Relaxed structures: TaAlCSi

The amount of Ag in TaAlCSi was varied, by putting it in place of one Al atom in cells of 28 and 16 atoms. In each cell the atoms and the lattice relaxed.

Ag substituting for Al in TaAlCSi (R3m), 14.3% Ag, relaxed in PBE (VASP):
{"group": "R3", "cell": {"a": 8.15, "c": 19.808}, "sites": [["Ag", "3a", 0, 0, 0.0748], ["Al", "9b", 0.0478, 0.2386, 0.765], ["Al", "9b", 0.1406, 0.7127, 0.0985], ["C", "3a", 0, 0, 0.8177], ["C", "9b", 0.0462, 0.2372, 0.4838], ["C", "9b", 0.1354, 0.7181, 0.8197], ["Si", "3a", 0, 0, 0.3202], ["Si", "9b", 0.0601, 0.2704, 0.9881], ["Si", "9b", 0.1313, 0.7012, 0.322], ["Ta", "3a", 0, 0, 0.5527], ["Ta", "9b", 0.0489, 0.2339, 0.2149], ["Ta", "9b", 0.1485, 0.7191, 0.5528]]}

Ag substituting for Al in TaAlCSi (R3m), 25% Ag, relaxed in PBE (VASP):
{"group": "R3m", "cell": {"a": 6.185, "c": 19.91}, "sites": [["Ag", "3a", 0, 0, 0.4919], ["Al", "9b", 0.1674, 0.3349, 0.8056], ["C", "3a", 0, 0, 0.7549], ["C", "9b", 0.0101, 0.505, 0.7501], ["Si", "3a", 0, 0, 0.2501], ["Si", "9b", 0.1732, 0.3463, 0.584], ["Ta", "3a", 0, 0, 0.0196], ["Ta", "9b", 0.0032, 0.5016, 0.0214]]}
